Relaxed structures: HfZrSe2Te2

Biaxial strain was applied to HfZrSe2Te2 in the (100) plane. Positive strain is tensile. Indices refer to the conventional cell of the ordered crystal (Cm). On the hexagonal axes of the simpler crystal in which Zr and Hf aren't told apart, (100) is of the type {0001}. The atoms and the rest of the lattice relaxed, so that the only stress is the imposed one.

HfZrSe2Te2 (Cm), relaxed in rVV10 (our DFT code):
{"group": "Cm", "cell": {"a": 14.672, "b": 3.906, "c": 6.763, "beta": 117.44}, "sites": [["Hf", "2a", 0.4907, 0.5, 0.9913], ["Se", "2a", 0.3745, 0.5, 0.204], ["Se", "2a", 0.3757, 0, 0.7125], ["Te", "2a", 0.1347, 0.5, 0.3002], ["Te", "2a", 0.1347, 0, 0.8022], ["Zr", "2a", 0.4897, 0, 0.4898]]}

HfZrSe2Te2 (Cm), relaxed in optPBE-vdW (VASP):
{"group": "Cm", "cell": {"a": 14.955, "b": 3.898, "c": 6.749, "beta": 116.82}, "sites": [["Hf", "2a", 0.4909, 0.5, 0.9915], ["Se", "2a", 0.3781, 0.5, 0.2072], ["Se", "2a", 0.3793, 0, 0.7165], ["Te", "2a", 0.1308, 0.5, 0.2963], ["Te", "2a", 0.1309, 0, 0.7985], ["Zr", "2a", 0.49, 0, 0.4899]]}

HfZrSe2Te2 (Cm), relaxed in r2SCAN+D3(BJ)-ATM (our DFT code):
{"group": "Cm", "cell": {"a": 14.698, "b": 3.882, "c": 6.721, "beta": 117.2}, "sites": [["Hf", "2a", 0.4911, 0.5, 0.9916], ["Se", "2a", 0.3778, 0.5, 0.2069], ["Se", "2a", 0.379, 0, 0.7164], ["Te", "2a", 0.1311, 0, 0.7987], ["Te", "2a", 0.1312, 0.5, 0.2966], ["Zr", "2a", 0.4898, 0, 0.4898]]}

HfZrSe2Te2 (Cm), relaxed in HSE06+D3(BJ) (our DFT code):
{"group": "Cm", "cell": {"a": 14.073, "b": 3.805, "c": 6.572, "beta": 117.78}, "sites": [["Hf", "2a", 0.491, 0.5, 0.9907], ["Se", "2a", 0.3702, 0.5, 0.5399], ["Se", "2a", 0.371, 0, 0.0349], ["Te", "2a", 0.1387, 0, 0.4715], ["Te", "2a", 0.1388, 0.5, 0.9727], ["Zr", "2a", 0.4903, 0, 0.4904]]}

HfZrSe2Te2 (Cm), -3% biaxial strain in the (100) plane, relaxed in r2SCAN+D3(BJ) (our DFT code):
{"group": "Cm", "cell": {"a": 14.7, "b": 3.759, "c": 6.508, "beta": 116.25}, "sites": [["Hf", "2a", 0.4909, 0.5, 0.9914], ["Se", "2a", 0.3746, 0.5, 0.2042], ["Se", "2a", 0.3757, 0, 0.7126], ["Te", "2a", 0.134, 0.5, 0.2991], ["Te", "2a", 0.1343, 0, 0.8024], ["Zr", "2a", 0.4905, 0, 0.4903]]}

HfZrSe2Te2 (Cm), -3% biaxial strain in the (100) plane, relaxed in rVV10 (our DFT code):
{"group": "Cm", "cell": {"a": 14.78, "b": 3.79, "c": 6.56, "beta": 116.29}, "sites": [["Hf", "2a", 0.4906, 0.5, 0.9911], ["Se", "2a", 0.3725, 0.5, 0.2026], ["Se", "2a", 0.3734, 0, 0.7099], ["Te", "2a", 0.1363, 0.5, 0.3015], ["Te", "2a", 0.1367, 0, 0.8046], ["Zr", "2a", 0.4905, 0, 0.4903]]}

HfZrSe2Te2 (Cm), -3% biaxial strain in the (100) plane, relaxed in optPBE-vdW (VASP):
{"group": "Cm", "cell": {"a": 15.043, "b": 3.781, "c": 6.547, "beta": 115.74}, "sites": [["Hf", "2a", 0.4908, 0.5, 0.9913], ["Se", "2a", 0.3759, 0.5, 0.2057], ["Se", "2a", 0.3769, 0, 0.7137], ["Te", "2a", 0.1326, 0.5, 0.2978], ["Te", "2a", 0.133, 0, 0.8011], ["Zr", "2a", 0.4908, 0, 0.4905]]}

HfZrSe2Te2 (Cm), -3% biaxial strain in the (100) plane, relaxed in r2SCAN+D3(BJ)-ATM (our DFT code):
{"group": "Cm", "cell": {"a": 14.781, "b": 3.765, "c": 6.519, "beta": 116.14}, "sites": [["Hf", "2a", 0.491, 0.5, 0.9914], ["Se", "2a", 0.3755, 0.5, 0.2051], ["Se", "2a", 0.3766, 0, 0.7136], ["Te", "2a", 0.133, 0.5, 0.2982], ["Te", "2a", 0.1333, 0, 0.8014], ["Zr", "2a", 0.4905, 0, 0.4903]]}

HfZrSe2Te2 (Cm), -3% biaxial strain in the (100) plane, relaxed in HSE06+D3(BJ) (our DFT code):
{"group": "Cm", "cell": {"a": 14.132, "b": 3.691, "c": 6.375, "beta": 116.7}, "sites": [["Hf", "2a", 0.4909, 0.5, 0.9906], ["Se", "2a", 0.3678, 0.5, 0.5375], ["Se", "2a", 0.3684, 0, 0.0332], ["Te", "2a", 0.1408, 0.5, 0.9747], ["Te", "2a", 0.1411, 0, 0.4731], ["Zr", "2a", 0.4909, 0, 0.491]]}

HfZrSe2Te2 (Cm), -1.5% biaxial strain in the (100) plane, relaxed in r2SCAN+D3(BJ) (our DFT code):
{"group": "Cm", "cell": {"a": 14.663, "b": 3.817, "c": 6.608, "beta": 116.77}, "sites": [["Hf", "2a", 0.4909, 0.5, 0.9915], ["Se", "2a", 0.3758, 0.5, 0.2051], ["Se", "2a", 0.3769, 0, 0.7141], ["Te", "2a", 0.133, 0.5, 0.2983], ["Te", "2a", 0.1332, 0, 0.801], ["Zr", "2a", 0.4902, 0, 0.4901]]}

HfZrSe2Te2 (Cm), -1.5% biaxial strain in the (100) plane, relaxed in rVV10 (our DFT code):
{"group": "Cm", "cell": {"a": 14.727, "b": 3.848, "c": 6.662, "beta": 116.88}, "sites": [["Hf", "2a", 0.0093, 0, 0.0088], ["Se", "2a", 0.1255, 0.5, 0.2889], ["Se", "2a", 0.1265, 0, 0.7967], ["Te", "2a", 0.3643, 0.5, 0.1965], ["Te", "2a", 0.3645, 0, 0.6991], ["Zr", "2a", 0.0099, 0.5, 0.51]]}

HfZrSe2Te2 (Cm), -1.5% biaxial strain in the (100) plane, relaxed in optPBE-vdW (VASP):
{"group": "Cm", "cell": {"a": 14.999, "b": 3.839, "c": 6.648, "beta": 116.28}, "sites": [["Hf", "2a", 0.4909, 0.5, 0.9914], ["Se", "2a", 0.377, 0.5, 0.2065], ["Se", "2a", 0.3781, 0, 0.7151], ["Te", "2a", 0.1317, 0.5, 0.297], ["Te", "2a", 0.1319, 0, 0.7998], ["Zr", "2a", 0.4904, 0, 0.4902]]}

HfZrSe2Te2 (Cm), -1.5% biaxial strain in the (100) plane, relaxed in r2SCAN+D3(BJ)-ATM (our DFT code):
{"group": "Cm", "cell": {"a": 14.74, "b": 3.823, "c": 6.62, "beta": 116.67}, "sites": [["Hf", "2a", 0.491, 0.5, 0.9917], ["Se", "2a", 0.3766, 0.5, 0.2058], ["Se", "2a", 0.3778, 0, 0.7149], ["Te", "2a", 0.1321, 0.5, 0.2973], ["Te", "2a", 0.1323, 0, 0.8], ["Zr", "2a", 0.4902, 0, 0.4902]]}

HfZrSe2Te2 (Cm), -1.5% biaxial strain in the (100) plane, relaxed in HSE06+D3(BJ) (our DFT code):
{"group": "Cm", "cell": {"a": 14.107, "b": 3.748, "c": 6.473, "beta": 117.25}, "sites": [["Hf", "2a", 0.491, 0.5, 0.9905], ["Se", "2a", 0.369, 0.5, 0.5386], ["Se", "2a", 0.3697, 0, 0.0339], ["Te", "2a", 0.1399, 0.5, 0.9739], ["Te", "2a", 0.1399, 0, 0.4724], ["Zr", "2a", 0.4906, 0, 0.4907]]}

HfZrSe2Te2 (Cm), +1.5% biaxial strain in the (100) plane, relaxed in r2SCAN+D3(BJ) (our DFT code):
{"group": "Cm", "cell": {"a": 14.583, "b": 3.933, "c": 6.81, "beta": 117.83}, "sites": [["Hf", "2a", 0.491, 0.5, 0.9907], ["Se", "2a", 0.3782, 0.5, 0.5493], ["Se", "2a", 0.3794, 0, 0.0418], ["Te", "2a", 0.1309, 0, 0.4634], ["Te", "2a", 0.1312, 0.5, 0.9654], ["Zr", "2a", 0.4893, 0, 0.4894]]}

HfZrSe2Te2 (Cm), +1.5% biaxial strain in the (100) plane, relaxed in rVV10 (our DFT code):
{"group": "Cm", "cell": {"a": 14.61, "b": 3.965, "c": 6.864, "beta": 118.02}, "sites": [["Hf", "2a", 0.4907, 0.5, 0.9903], ["Se", "2a", 0.3755, 0.5, 0.5462], ["Se", "2a", 0.3767, 0, 0.0396], ["Te", "2a", 0.1338, 0, 0.4665], ["Te", "2a", 0.134, 0.5, 0.9681], ["Zr", "2a", 0.4892, 0, 0.4892]]}

HfZrSe2Te2 (Cm), +1.5% biaxial strain in the (100) plane, relaxed in optPBE-vdW (VASP):
{"group": "Cm", "cell": {"a": 14.899, "b": 3.956, "c": 6.85, "beta": 117.37}, "sites": [["Hf", "2a", 0.491, 0.5, 0.9914], ["Se", "2a", 0.3792, 0.5, 0.2081], ["Se", "2a", 0.3805, 0, 0.718], ["Te", "2a", 0.1299, 0, 0.7973], ["Te", "2a", 0.13, 0.5, 0.2958], ["Zr", "2a", 0.4895, 0, 0.4894]]}

HfZrSe2Te2 (Cm), +1.5% biaxial strain in the (100) plane, relaxed in r2SCAN+D3(BJ)-ATM (our DFT code):
{"group": "Cm", "cell": {"a": 14.658, "b": 3.94, "c": 6.821, "beta": 117.73}, "sites": [["Hf", "2a", 0.0089, 0, 0.0085], ["Se", "2a", 0.1197, 0.5, 0.2821], ["Se", "2a", 0.121, 0, 0.7921], ["Te", "2a", 0.3697, 0, 0.704], ["Te", "2a", 0.37, 0.5, 0.2025], ["Zr", "2a", 0.0107, 0.5, 0.5108]]}

HfZrSe2Te2 (Cm), +1.5% biaxial strain in the (100) plane, relaxed in HSE06+D3(BJ) (our DFT code):
{"group": "Cm", "cell": {"a": 14.047, "b": 3.862, "c": 6.67, "beta": 118.31}, "sites": [["Hf", "2a", 0.4911, 0.5, 0.9908], ["Se", "2a", 0.3714, 0.5, 0.5412], ["Se", "2a", 0.3723, 0, 0.0359], ["Te", "2a", 0.1375, 0, 0.4706], ["Te", "2a", 0.1378, 0.5, 0.9715], ["Zr", "2a", 0.4898, 0, 0.49]]}

HfZrSe2Te2 (Cm), +3% biaxial strain in the (100) plane, relaxed in r2SCAN+D3(BJ) (our DFT code):
{"group": "Cm", "cell": {"a": 14.543, "b": 3.991, "c": 6.91, "beta": 118.36}, "sites": [["Hf", "2a", 0.491, 0.5, 0.9907], ["Se", "2a", 0.3794, 0.5, 0.5507], ["Se", "2a", 0.3807, 0, 0.0429], ["Te", "2a", 0.1299, 0, 0.4626], ["Te", "2a", 0.1303, 0.5, 0.9644], ["Zr", "2a", 0.4887, 0, 0.4887]]}

HfZrSe2Te2 (Cm), +3% biaxial strain in the (100) plane, relaxed in rVV10 (our DFT code):
{"group": "Cm", "cell": {"a": 14.555, "b": 4.024, "c": 6.966, "beta": 118.58}, "sites": [["Hf", "2a", 0.4908, 0.5, 0.9905], ["Se", "2a", 0.3767, 0.5, 0.5476], ["Se", "2a", 0.3779, 0, 0.0406], ["Te", "2a", 0.1328, 0, 0.4658], ["Te", "2a", 0.1332, 0.5, 0.9671], ["Zr", "2a", 0.4886, 0, 0.4885]]}

HfZrSe2Te2 (Cm), +3% biaxial strain in the (100) plane, relaxed in optPBE-vdW (VASP):
{"group": "Cm", "cell": {"a": 14.848, "b": 4.015, "c": 6.951, "beta": 117.91}, "sites": [["Hf", "2a", 0.491, 0.5, 0.9906], ["Se", "2a", 0.3804, 0.5, 0.5517], ["Se", "2a", 0.3817, 0, 0.044], ["Te", "2a", 0.1288, 0, 0.4616], ["Te", "2a", 0.1292, 0.5, 0.9633], ["Zr", "2a", 0.4889, 0, 0.4889]]}

HfZrSe2Te2 (Cm), +3% biaxial strain in the (100) plane, relaxed in HSE06+D3(BJ) (our DFT code):
{"group": "Cm", "cell": {"a": 14.02, "b": 3.919, "c": 6.769, "beta": 118.82}, "sites": [["Hf", "2a", 0.4911, 0.5, 0.9908], ["Se", "2a", 0.3727, 0.5, 0.5429], ["Se", "2a", 0.3738, 0, 0.0371], ["Te", "2a", 0.1364, 0, 0.4697], ["Te", "2a", 0.1368, 0.5, 0.9703], ["Zr", "2a", 0.4893, 0, 0.4893]]}

HfZrSe2Te2 (Cm), +3% biaxial strain in the (100) plane, other dimensions held, relaxed in r2SCAN+D3(BJ) (our DFT code):
{"group": "Cm", "cell": {"a": 14.713, "b": 3.991, "c": 6.91, "beta": 118.01}, "sites": [["Hf", "2a", 0.4911, 0.5, 0.991], ["Se", "2a", 0.3809, 0.5, 0.2098], ["Se", "2a", 0.3822, 0, 0.7202], ["Te", "2a", 0.1282, 0, 0.7958], ["Te", "2a", 0.1286, 0.5, 0.2947], ["Zr", "2a", 0.4889, 0, 0.4884]]}

HfZrSe2Te2 (Cm), +3% biaxial strain in the (100) plane, other dimensions held, relaxed in rVV10 (our DFT code):
{"group": "Cm", "cell": {"a": 14.767, "b": 4.024, "c": 6.966, "beta": 118.14}, "sites": [["Hf", "2a", 0.0091, 0, 0.0088], ["Se", "2a", 0.1202, 0.5, 0.2828], ["Se", "2a", 0.1214, 0, 0.7922], ["Te", "2a", 0.3688, 0, 0.7028], ["Te", "2a", 0.3692, 0.5, 0.2021], ["Zr", "2a", 0.0113, 0.5, 0.5112]]}

HfZrSe2Te2 (Cm), +3% biaxial strain in the (100) plane, other dimensions held, relaxed in optPBE-vdW (VASP):
{"group": "Cm", "cell": {"a": 15.045, "b": 4.015, "c": 6.951, "beta": 117.49}, "sites": [["Hf", "2a", 0.4911, 0.5, 0.9915], ["Se", "2a", 0.3822, 0.5, 0.2111], ["Se", "2a", 0.3835, 0, 0.7213], ["Te", "2a", 0.1269, 0, 0.794], ["Te", "2a", 0.1273, 0.5, 0.2931], ["Zr", "2a", 0.4891, 0, 0.489]]}

HfZrSe2Te2 (Cm), +3% biaxial strain in the (100) plane, other dimensions held, relaxed in HSE06+D3(BJ) (our DFT code):
{"group": "Cm", "cell": {"a": 14.175, "b": 3.919, "c": 6.769, "beta": 118.5}, "sites": [["Hf", "2a", 0.4911, 0.5, 0.9908], ["Se", "2a", 0.3741, 0.5, 0.5441], ["Se", "2a", 0.3751, 0, 0.0384], ["Te", "2a", 0.1349, 0, 0.4683], ["Te", "2a", 0.1353, 0.5, 0.9689], ["Zr", "2a", 0.4894, 0, 0.4895]]}
